Relaxed structures: Ti2Rh2Co2ZnAl

The Ti and Zn atoms of Ti2Rh2Co2ZnAl were arranged in different patterns on the sites that they share. All patterns used one cell of 16 atoms with 6 of these sites, and the atoms and the lattice relaxed.

Ti2Rh2Co2ZnAl (P-4m2), P-4m2 order with 100% unlike pairs, relaxed in r2SCAN (VASP):
{"group": "P-4m2", "cell": {"a": 4.191, "c": 5.928}, "sites": [["Al", "1d", 0, 0, 0.5], ["Co", "2g", 0, 0.5, 0.7477], ["Rh", "2g", 0, 0.5, 0.2541], ["Ti", "1a", 0, 0, 0], ["Ti", "1c", 0.5, 0.5, 0.5], ["Zn", "1b", 0.5, 0.5, 0]]}

Ti2Rh2Co2ZnAl (P-4m2), P-4m2 order with 100% unlike pairs, relaxed in PBEsol (VASP):
{"group": "P-4m2", "cell": {"a": 4.169, "c": 5.899}, "sites": [["Al", "1d", 0, 0, 0.5], ["Co", "2g", 0, 0.5, 0.7479], ["Rh", "2g", 0, 0.5, 0.2536], ["Ti", "1a", 0, 0, 0], ["Ti", "1c", 0.5, 0.5, 0.5], ["Zn", "1b", 0.5, 0.5, 0]]}

Ti2Rh2Co2ZnAl (P-4m2), P-4m2 order with 67% unlike pairs, relaxed in r2SCAN (VASP):
{"group": "P-4m2", "cell": {"a": 4.093, "c": 6.229}, "sites": [["Al", "1d", 0, 0, 0.5], ["Co", "2g", 0, 0.5, 0.745], ["Rh", "2g", 0, 0.5, 0.2557], ["Ti", "1b", 0.5, 0.5, 0], ["Ti", "1c", 0.5, 0.5, 0.5], ["Zn", "1a", 0, 0, 0]]}

Ti2Rh2Co2ZnAl (P-4m2), P-4m2 order with 67% unlike pairs, relaxed in PBEsol (VASP):
{"group": "P-4m2", "cell": {"a": 4.061, "c": 6.225}, "sites": [["Al", "1d", 0, 0, 0.5], ["Co", "2g", 0, 0.5, 0.7455], ["Rh", "2g", 0, 0.5, 0.2552], ["Ti", "1b", 0.5, 0.5, 0], ["Ti", "1c", 0.5, 0.5, 0.5], ["Zn", "1a", 0, 0, 0]]}

Ti2Rh2Co2ZnAl (Fmm2), relaxed in PBEsol (VASP):
{"group": "Fmm2", "cell": {"a": 8.426, "b": 8.435, "c": 11.618}, "sites": [["Al", "8b", 0.25, 0.25, 0.2504], ["Co", "8c", 0, 0.2465, 0.124], ["Co", "8d", 0.242, 0, 0.8759], ["Rh", "8c", 0, 0.2439, 0.8744], ["Rh", "8d", 0.2473, 0, 0.1256], ["Ti", "4a", 0, 0, 0.0028], ["Ti", "4a", 0, 0, 0.7445], ["Ti", "8b", 0.25, 0.25, 0.4999], ["Zn", "4a", 0, 0, 0.2538], ["Zn", "4a", 0, 0, 0.4986]]}

Ti2Rh2Co2ZnAl (P-4m2), P-4m2 order with 33% unlike pairs, relaxed in r2SCAN (VASP):
{"group": "P-4m2", "cell": {"a": 4.276, "c": 5.749}, "sites": [["Al", "1d", 0, 0, 0.5], ["Co", "2g", 0, 0.5, 0.7527], ["Rh", "2g", 0, 0.5, 0.2504], ["Ti", "1a", 0, 0, 0], ["Ti", "1b", 0.5, 0.5, 0], ["Zn", "1c", 0.5, 0.5, 0.5]]}

Ti2Rh2Co2ZnAl (P-4m2), P-4m2 order with 33% unlike pairs, relaxed in PBEsol (VASP):
{"group": "P-4m2", "cell": {"a": 4.257, "c": 5.71}, "sites": [["Al", "1d", 0, 0, 0.5], ["Co", "2g", 0, 0.5, 0.7538], ["Rh", "2g", 0, 0.5, 0.2505], ["Ti", "1a", 0, 0, 0], ["Ti", "1b", 0.5, 0.5, 0], ["Zn", "1c", 0.5, 0.5, 0.5]]}
